Trigonal WV3Se6Te2 from first principles

WV3Se6Te2 was derived from WMo3Se6Te2 (P3m1; itself made from Mo2Se3Te by substitution) by replacing Mo by V.

How was it computed?
Structure relaxed by rev-vdW-DF2 in the program VASP.

Computing times, on virtual CPUs of a shared server
Method | k-points | One run
rev-vdW-DF2 (VASP) | 11×11×1 | 3.8 min on 16 CPUs
One run is the wall time to compute the 12-atom cell from scratch, at fixed geometry with those k-points, plus any analysis of its bands, orbitals and charges, which differs between methods.

The density of states is a broadened average over interpolated bands, and can be 20% or more from the value at the Fermi level itself. The spins were started parallel, and another order may lie lower.

Where are the atoms?
The crystal is trigonal (P3m1). Its primitive cell in extended XYZ format, in Å:
12
Lattice="2.9223 0 -1.6872 -2.9223 0 -1.6872 0 26.0898 0" pbc="T T T"
Se -0.974 14.807 -1.687
Se -0.974 17.966 -1.687
Se 0 21.057 0
Se -0.974 1.69 -1.687
Se -0.974 5.012 -1.687
Se 0 8.124 0
V 0 16.388 0
V -0.974 22.566 -1.687
V -0.974 9.636 -1.687
Te 0 24.434 0
Te 0 11.505 0
W 0 3.353 0

What does the calculation predict?
Formation energy (eV/atom): rev-vdW-DF2 gives −0.558
Spin moment per atom (μB): rev-vdW-DF2 gives 0.21
Volume per atom (Å³): rev-vdW-DF2 gives 21.44
Density of states within 0.4 eV of E_F (states/eV per atom): rev-vdW-DF2 gives 0.45

It has no band gap in rev-vdW-DF2, and the states at the Fermi level are mainly V d.